Relaxed structures: Ga3PAs2

The amount of Te in Ga3PAs2 was varied, by putting it in place of one P atom (site 2 of 2) in cells of 36 and 24 atoms. In each cell the atoms and the lattice relaxed.

Ga3PAs2 (P3m1), relaxed in r2SCAN (VASP):
{"group": "P3m1", "cell": {"a": 3.956, "c": 19.373}, "sites": [["As", "1a", 0, 0, 0.6236], ["As", "1b", "1/3", "2/3", 0.7932], ["As", "1c", "2/3", "1/3", 0.4539], ["As", "1c", "2/3", "1/3", 0.9626], ["Ga", "1a", 0, 0, 0.006], ["Ga", "1a", 0, 0, 0.4972], ["Ga", "1b", "1/3", "2/3", 0.1666], ["Ga", "1b", "1/3", "2/3", 0.6668], ["Ga", "1c", "2/3", "1/3", 0.3272], ["Ga", "1c", "2/3", "1/3", 0.8364], ["P", "1a", 0, 0, 0.1279], ["P", "1b", "1/3", "2/3", 0.2887]]}

Ga3PAs2 (P3m1), relaxed in PBEsol (VASP):
{"group": "P3m1", "cell": {"a": 3.95, "c": 19.337}, "sites": [["As", "1a", 0, 0, 0.6233], ["As", "1b", "1/3", "2/3", 0.7932], ["As", "1c", "2/3", "1/3", 0.4535], ["As", "1c", "2/3", "1/3", 0.963], ["Ga", "1a", 0, 0, 0.0066], ["Ga", "1a", 0, 0, 0.4968], ["Ga", "1b", "1/3", "2/3", 0.1666], ["Ga", "1b", "1/3", "2/3", 0.6667], ["Ga", "1c", "2/3", "1/3", 0.3268], ["Ga", "1c", "2/3", "1/3", 0.8366], ["P", "1a", 0, 0, 0.1283], ["P", "1b", "1/3", "2/3", 0.2886]]}

Ga3PAs2 (P3m1), relaxed in LDA (GPAW):
{"group": "P3m1", "cell": {"a": 3.937, "c": 19.267}, "sites": [["As", "1a", 0, 0, 0.6234], ["As", "1b", "1/3", "2/3", 0.793], ["As", "1c", "2/3", "1/3", 0.4539], ["As", "1c", "2/3", "1/3", 0.9626], ["Ga", "1a", 0, 0, 0.0059], ["Ga", "1a", 0, 0, 0.4971], ["Ga", "1b", "1/3", "2/3", 0.1666], ["Ga", "1b", "1/3", "2/3", 0.6667], ["Ga", "1c", "2/3", "1/3", 0.3274], ["Ga", "1c", "2/3", "1/3", 0.8363], ["P", "1a", 0, 0, 0.1281], ["P", "1b", "1/3", "2/3", 0.289]]}

Ga3PAs2 (P3m1), relaxed in GAM (VASP):
{"group": "P3m1", "cell": {"a": 4.042, "c": 19.813}, "sites": [["As", "1a", 0, 0, 0.6226], ["As", "1b", "1/3", "2/3", 0.7937], ["As", "1c", "2/3", "1/3", 0.4518], ["As", "1c", "2/3", "1/3", 0.9647], ["Ga", "1a", 0, 0, 0.0088], ["Ga", "1a", 0, 0, 0.4955], ["Ga", "1b", "1/3", "2/3", 0.1671], ["Ga", "1b", "1/3", "2/3", 0.6665], ["Ga", "1c", "2/3", "1/3", 0.3248], ["Ga", "1c", "2/3", "1/3", 0.8377], ["P", "1a", 0, 0, 0.1293], ["P", "1b", "1/3", "2/3", 0.2876]]}

Te substituting for P (site 2 of 2) in Ga3PAs2 (P3m1), 16.7% Te, relaxed in r2SCAN (VASP):
{"group": "P31m", "cell": {"a": 6.929, "c": 19.479}, "sites": [["As", "1a", 0, 0, 0.2064], ["As", "2b", "1/3", "2/3", 0.2066], ["As", "3c", 0, 0.3323, 0.375], ["As", "3c", 0, 0.6645, 0.543], ["As", "3c", 0, 0.6683, 0.0381], ["Ga", "1a", 0, 0, 0.3321], ["Ga", "1a", 0, 0, 0.8474], ["Ga", "2b", "1/3", "2/3", 0.3327], ["Ga", "2b", "1/3", "2/3", 0.8364], ["Ga", "3c", 0, 0.333, 0.5007], ["Ga", "3c", 0, 0.336, 0.9962], ["Ga", "3c", 0, 0.6285, 0.6675], ["Ga", "3c", 0, 0.6668, 0.1643], ["P", "2b", "1/3", "2/3", 0.7129], ["P", "3c", 0, 0.3368, 0.8742], ["Te", "1a", 0, 0, 0.71]]}

Te substituting for P (site 2 of 2) in Ga3PAs2 (P3m1), 16.7% Te, relaxed in PBEsol (VASP):
{"group": "P31m", "cell": {"a": 6.919, "c": 19.437}, "sites": [["As", "1a", 0, 0, 0.2063], ["As", "2b", "1/3", "2/3", 0.2066], ["As", "3c", 0, 0.3322, 0.375], ["As", "3c", 0, 0.6649, 0.5429], ["As", "3c", 0, 0.6681, 0.0379], ["Ga", "1a", 0, 0, 0.3321], ["Ga", "1a", 0, 0, 0.8474], ["Ga", "2b", "1/3", "2/3", 0.3329], ["Ga", "2b", "1/3", "2/3", 0.8365], ["Ga", "3c", 0, 0.3333, 0.5008], ["Ga", "3c", 0, 0.3357, 0.996], ["Ga", "3c", 0, 0.6285, 0.6676], ["Ga", "3c", 0, 0.6667, 0.1642], ["P", "2b", "1/3", "2/3", 0.7132], ["P", "3c", 0, 0.3368, 0.874], ["Te", "1a", 0, 0, 0.7101]]}

Te substituting for P (site 2 of 2) in Ga3PAs2 (P3m1), 16.7% Te, relaxed in LDA (GPAW):
{"group": "P31m", "cell": {"a": 6.891, "c": 19.359}, "sites": [["As", "1a", 0, 0, 0.2064], ["As", "2b", "1/3", "2/3", 0.2067], ["As", "3c", 0, 0.3323, 0.3749], ["As", "3c", 0, 0.6651, 0.5426], ["As", "3c", 0, 0.6681, 0.0383], ["Ga", "1a", 0, 0, 0.3321], ["Ga", "1a", 0, 0, 0.847], ["Ga", "2b", "1/3", "2/3", 0.3328], ["Ga", "2b", "1/3", "2/3", 0.8365], ["Ga", "3c", 0, 0.3333, 0.5006], ["Ga", "3c", 0, 0.3355, 0.9966], ["Ga", "3c", 0, 0.6313, 0.6672], ["Ga", "3c", 0, 0.6667, 0.1645], ["P", "2b", "1/3", "2/3", 0.713], ["P", "3c", 0, 0.3369, 0.8742], ["Te", "1a", 0, 0, 0.7101]]}

Te substituting for P (site 2 of 2) in Ga3PAs2 (P3m1), 16.7% Te, relaxed in GAM (VASP):
{"group": "P31m", "cell": {"a": 7.099, "c": 19.946}, "sites": [["As", "1a", 0, 0, 0.2062], ["As", "2b", "1/3", "2/3", 0.2062], ["As", "3c", 0, 0.3323, 0.375], ["As", "3c", 0, 0.6641, 0.5439], ["As", "3c", 0, 0.668, 0.037], ["Ga", "1a", 0, 0, 0.3325], ["Ga", "1a", 0, 0, 0.8473], ["Ga", "2b", "1/3", "2/3", 0.3329], ["Ga", "2b", "1/3", "2/3", 0.8366], ["Ga", "3c", 0, 0.3335, 0.501], ["Ga", "3c", 0, 0.3358, 0.9946], ["Ga", "3c", 0, 0.6271, 0.669], ["Ga", "3c", 0, 0.6669, 0.1638], ["P", "2b", "1/3", "2/3", 0.7136], ["P", "3c", 0, 0.3359, 0.8738], ["Te", "1a", 0, 0, 0.7109]]}

Te substituting for P (site 2 of 2) in Ga3PAs2 (P3m1), 25% Te, spin-polarized, relaxed in r2SCAN (VASP):
24
Lattice="3.9872 0 0 -1.9936 3.453 0 0 0 39.7536" pbc="T T T"
P 0 0 2.12
Ga 0 2.302 2.763
Te 0 2.302 5.551
Ga 1.994 1.151 6.958
As 1.994 1.151 9.462
Ga 0 0 10.312
As 0 0 12.754
Ga 0 2.302 13.589
As 0 2.302 16.04
Ga 1.994 1.151 16.871
As 1.994 1.151 19.322
Ga 0 0 20.153
P 0 0 22.515
Ga 0 2.302 23.255
P 0 2.302 25.624
Ga 1.994 1.151 26.36
As 1.994 1.151 28.817
Ga 0 0 29.642
As 0 0 32.097
Ga 0 2.302 32.921
As 0 2.302 35.378
Ga 1.994 1.151 36.202
As 1.994 1.151 38.665
Ga 0 0 39.487

Te substituting for P (site 2 of 2) in Ga3PAs2 (P3m1), 25% Te, spin-polarized, relaxed in PBEsol (VASP):
24
Lattice="3.9813 0 0 -1.9906 3.4479 0 0 0 39.6563" pbc="T T T"
P 0 0 2.127
Ga 0 2.299 2.763
Te 0 2.299 5.536
Ga 1.991 1.149 6.939
As 1.991 1.149 9.429
Ga 0 0 10.28
As 0 0 12.719
Ga 0 2.299 13.555
As 0 2.299 16.003
Ga 1.991 1.149 16.835
As 1.991 1.149 19.282
Ga 0 0 20.112
P 0 0 22.468
Ga 0 2.299 23.197
P 0 2.299 25.56
Ga 1.991 1.149 26.284
As 1.991 1.149 28.738
Ga 0 0 29.561
As 0 0 32.013
Ga 0 2.299 32.836
As 0 2.299 35.29
Ga 1.991 1.149 36.114
As 1.991 1.149 38.577
Ga 0 0 39.4

Te substituting for P (site 2 of 2) in Ga3PAs2 (P3m1), 25% Te, spin-polarized, relaxed in LDA (GPAW):
24
Lattice="3.9635 0 0 -1.9817 3.4325 0 0 0 39.459" pbc="T T T"
P 0 0 2.132
Ga 0 2.288 2.778
Te 0 2.288 5.515
Ga 1.982 1.144 6.893
As 1.982 1.144 9.367
Ga 0 0 10.213
As 0 0 12.64
Ga 0 2.288 13.471
As 0 2.288 15.906
Ga 1.982 1.144 16.733
As 1.982 1.144 19.168
Ga 0 0 19.991
P 0 0 22.347
Ga 0 2.288 23.079
P 0 2.288 25.44
Ga 1.982 1.144 26.169
As 1.982 1.144 28.609
Ga 0 0 29.427
As 0 0 31.867
Ga 0 2.288 32.685
As 0 2.288 35.126
Ga 1.982 1.144 35.944
As 1.982 1.144 38.394
Ga 0 0 39.21

Te substituting for P (site 2 of 2) in Ga3PAs2 (P3m1), 25% Te, spin-polarized, relaxed in GAM (VASP):
24
Lattice="4.0952 0 0 -2.0476 3.5465 0 0 0 40.7885" pbc="T T T"
P 0 0 2.138
Ga 0 2.364 2.77
Te 0 2.364 5.814
Ga 2.048 1.182 7.19
As 2.048 1.182 9.734
Ga 0 0 10.612
As 0 0 13.131
Ga 0 2.364 14.001
As 0 2.364 16.518
Ga 2.048 1.182 17.377
As 2.048 1.182 19.884
Ga 0 0 20.733
P 0 0 23.117
Ga 0 2.364 23.852
P 0 2.364 26.245
Ga 2.048 1.182 26.972
As 2.048 1.182 29.498
Ga 0 0 30.347
As 0 0 32.879
Ga 0 2.364 33.731
As 0 2.364 36.264
Ga 2.048 1.182 37.111
As 2.048 1.182 39.648
Ga 0 0 40.489
